Crystal record: BaSrCa2F8 (P2/m)

BaSrCa2F8 was built from BaCdF4 (R-3m; itself made from BaF2 by substitution) by replacing Cd by Ca, then replacing 50% of the Ba by Sr in an ordered pattern.

We optimised the atoms and lattice with plane-wave PBEsol in Quantum ESPRESSO, keeping the symmetry. We then ran the hybrid HSE06 (VASP) and SCAN (VASP) on the result. For comparison we relaxed it with the machine-learned potential SevenNet-0+D3(BJ).

Computing times, on virtual CPUs of a shared server
Method | k-points | One run
PBEsol (Quantum ESPRESSO) | 6×4×4 | 2.4 min on 4 CPUs
SCAN (VASP) | 6×4×4 | not given
HSE06 (VASP) | 3×2×2 | not given
SevenNet-0+D3(BJ) | n/a | under 1 s on 1 CPU
One run is the wall time to compute the 12-atom cell from scratch, at fixed geometry with those k-points, plus any analysis of its bands, orbitals and charges, which differs between methods.

The crystal is monoclinic (P2/m). Its primitive cell in fractional coordinates:
a, b, c = 4.033, 6.967, 7.024 Å; α, β, γ = 109.79°, 90°, 90°
F 0.5 0.1429 0.8926
F 0 0.1495 0.369
F 0 0.3887 0.1259
F 0.5 0.3996 0.6351
F 0 0.6113 0.8741
F 0.5 0.6004 0.3649
F 0.5 0.8571 0.1074
F 0 0.8505 0.631
Ca 0.5 0.5 0
Ca 0 0.5 0.5
Sr 0 0 0
Ba 0.5 0 0.5

Ba has 8 F at 2.58 to 2.62 Å; Sr has 8 F at 2.44 to 2.55 Å; Ca has 8 F at 2.30 to 2.48 Å.

Band gap (eV): PBEsol gives 6.53, HSE06 gives 8.69, SCAN gives 7.13
Formation energy (eV/atom): PBEsol gives −3.906, SevenNet-0+D3(BJ) gives −3.928
Volume per atom (Å³): PBEsol gives 15.48, SevenNet-0+D3(BJ) gives 15.97
Bulk modulus (GPa): SevenNet-0+D3(BJ) gives 70
Harmonic-mean electron mass (m_e): PBEsol gives 0.541
Shear modulus (GPa): SevenNet-0+D3(BJ) gives 27

In PBEsol the gap is direct in this ordered cell; the valence edge is mainly F p.

At 0 K, local-orbital PBE in the program SIESTA finds no imaginary vibration at the zone centre. Its PBEsol energy of mixing from BaCaF4 and SrCaF4 in the R-3m structure is +6 meV/atom.